Relaxed structures: VMo2GeSi5

In VMo2GeSi5, every V atom was replaced by Nb, Ta or W. Each began in the structure of VMo2GeSi5, and the atoms and the lattice relaxed within its symmetry.

VMo2GeSi5 (Cm), relaxed in r2SCAN (VASP):
{"group": "Cm", "cell": {"a": 11.989, "b": 4.52, "c": 4.538, "beta": 101.09}, "sites": [["Ge", "2a", 0.0558, 0.5, 0.7837], ["Mo", "2a", 0.1687, 0.5, 0.3354], ["Mo", "2a", 0.3313, 0, 0.6647], ["Si", "2a", 0.1092, 0, 0.5474], ["Si", "2a", 0.217, 0, 0.1064], ["Si", "2a", 0.285, 0.5, 0.8959], ["Si", "2a", 0.3918, 0.5, 0.4488], ["Si", "2a", 0.4419, 0, 0.2138], ["V", "2a", 0.4995, 0.5, 0.0038]]}

NbMo2GeSi5 (Cm), relaxed in PBEsol (GPAW):
{"group": "Cm", "cell": {"a": 12.162, "b": 4.57, "c": 4.606, "beta": 101.47}, "sites": [["Ge", "2a", 0.056, 0.5, 0.7769], ["Mo", "2a", 0.1688, 0.5, 0.3331], ["Mo", "2a", 0.3313, 0, 0.6671], ["Nb", "2a", 0.4996, 0.5, 0.0033], ["Si", "2a", 0.1137, 0, 0.5525], ["Si", "2a", 0.222, 0, 0.1136], ["Si", "2a", 0.2795, 0.5, 0.8884], ["Si", "2a", 0.3875, 0.5, 0.4457], ["Si", "2a", 0.4415, 0, 0.2195]]}

TaMo2GeSi5 (Cm), relaxed in PBEsol (GPAW):
{"group": "Cm", "cell": {"a": 12.16, "b": 4.575, "c": 4.602, "beta": 101.37}, "sites": [["Ge", "2a", 0.0561, 0.5, 0.7764], ["Mo", "2a", 0.1687, 0.5, 0.3328], ["Mo", "2a", 0.3314, 0, 0.6672], ["Si", "2a", 0.1139, 0, 0.5533], ["Si", "2a", 0.2222, 0, 0.1137], ["Si", "2a", 0.2792, 0.5, 0.8882], ["Si", "2a", 0.3873, 0.5, 0.4453], ["Si", "2a", 0.4415, 0, 0.2194], ["Ta", "2a", 0.4997, 0.5, 0.0036]]}

WMo2GeSi5 (Cm), relaxed in r2SCAN (VASP):
{"group": "Cm", "cell": {"a": 12.059, "b": 4.565, "c": 4.55, "beta": 100.7}, "sites": [["Ge", "2a", 0.0557, 0.5, 0.7783], ["Mo", "2a", 0.1687, 0.5, 0.3334], ["Mo", "2a", 0.3315, 0, 0.6661], ["Si", "2a", 0.1131, 0, 0.5493], ["Si", "2a", 0.2213, 0, 0.1137], ["Si", "2a", 0.2805, 0.5, 0.8884], ["Si", "2a", 0.3878, 0.5, 0.4487], ["Si", "2a", 0.4422, 0, 0.217], ["W", "2a", 0.4992, 0.5, 0.0051]]}

WMo2GeSi5 (Cm), relaxed in PBEsol (GPAW):
{"group": "Cm", "cell": {"a": 12.042, "b": 4.551, "c": 4.55, "beta": 100.94}, "sites": [["Ge", "2a", 0.4442, 0, 0.2222], ["Mo", "2a", 0.1685, 0.5, 0.3339], ["Mo", "2a", 0.3314, 0, 0.6667], ["Si", "2a", 0.0578, 0.5, 0.7823], ["Si", "2a", 0.1122, 0, 0.5515], ["Si", "2a", 0.2198, 0, 0.1114], ["Si", "2a", 0.2785, 0.5, 0.8867], ["Si", "2a", 0.3869, 0.5, 0.4502], ["W", "2a", 0.0008, 0, 0.995]]}
